Cubic W2Rh from first principles

This crystal was built from Cr2Rh (Fd-3m) by replacing Cr by W.

Method
PBEsol: plane-wave DFT (our DFT code), gave the structure
HSE06: hybrid DFT (our DFT code), relaxed for itself
SevenNet-l3i5: machine-learned potential, relaxed for itself

Computing times, on virtual CPUs of a shared AMD EPYC server
Method | k-points | One run
PBEsol (our DFT code) | 9×9×9 | 26 s on 1 CPU
v2-sregTM (VASP) | 9×9×9 | not given
r2SCAN (VASP) | 9×9×9 | not given
HISS (our DFT code) | 7×7×7 | 46 s on 4 CPUs
HSE06 (our DFT code) | 7×7×7 | 50 s on 4 CPUs
SevenNet-l3i5 | n/a | under 1 s on 1 CPU
One run is the wall time to compute the 6-atom cell from scratch, at fixed geometry with those k-points, plus any analysis of its bands, orbitals and charges, which differs between methods.

HSE06 tends to make a metal's bands too wide and its moments too large, so a GGA is often nearer to measurement. The density of states is a broadened average over interpolated bands, and can be 20% or more from the value at the Fermi level itself.

Structure
The crystal is cubic (Fd-3m). Its primitive cell in extended XYZ format, in Å:
6
Lattice="0 3.6231 3.6231 3.6231 0 3.6231 3.6231 3.6231 0" pbc="T T T"
W 4.529 4.529 4.529
W 4.529 2.717 2.717
W 2.717 2.717 4.529
W 2.717 4.529 2.717
Rh 0 0 0
Rh 1.812 1.812 1.812

Properties
Property | Method and value
Formation energy (eV/atom) | PBEsol gives 0.399, HSE06 gives 0.417, SevenNet-l3i5 gives 0.332
Volume per atom (Å³) | PBEsol gives 15.85, HSE06 gives 15.94, SevenNet-l3i5 gives 16.40
Bulk modulus (GPa) | PBEsol gives 264, HSE06 gives 265, SevenNet-l3i5 gives 334
Density of states at E_F (states/eV per atom) | PBEsol gives 0.71, HSE06 gives 0.45
Shear modulus (GPa) | PBEsol gives 83, HSE06 gives 84, SevenNet-l3i5 gives 103
Debye temperature from elasticity (K) | PBEsol gives 299, HSE06 gives 302, SevenNet-l3i5 gives 337

It has no band gap in PBEsol, and the states at the Fermi level are mainly W d and Rh d. It has none in HISS or HSE06 either.

Stability
At 0 K, PBEsol finds no imaginary vibration at the zone centre, though SevenNet-l3i5 finds a vibration that is very soft or unstable. In PBEsol it is unstable against its elements.